Relaxed structures: SiGe5N8

In SiGe5N8, every N atom was replaced by P, As or Sb. Each began in the structure of SiGe5N8, and the atoms and the lattice relaxed within its symmetry.

SiGe5Sb8 (Pm), unstable to distortion according to a learned potential, relaxed in PBEsol (VASP):
{"group": "Pm", "cell": {"a": 10.665, "b": 4.03, "c": 10.971, "beta": 118.55}, "sites": [["Ge", "1a", 0.4443, 0, 0.2103], ["Ge", "1a", 0.8152, 0, 0.6265], ["Ge", "1b", 0.1542, 0.5, 0.9742], ["Ge", "1b", 0.192, 0.5, 0.3718], ["Ge", "1b", 0.5625, 0.5, 0.7834], ["Sb", "1a", 0.0731, 0, 0.1901], ["Sb", "1a", 0.309, 0, 0.9332], ["Sb", "1a", 0.5609, 0, 0.6276], ["Sb", "1a", 0.73, 0, 0.352], ["Sb", "1b", 0.2714, 0.5, 0.6504], ["Sb", "1b", 0.4415, 0.5, 0.3675], ["Sb", "1b", 0.6349, 0.5, 0.0553], ["Sb", "1b", 0.9956, 0.5, 0.6928], ["Si", "1a", 0.8153, 0, 0.1647]]}
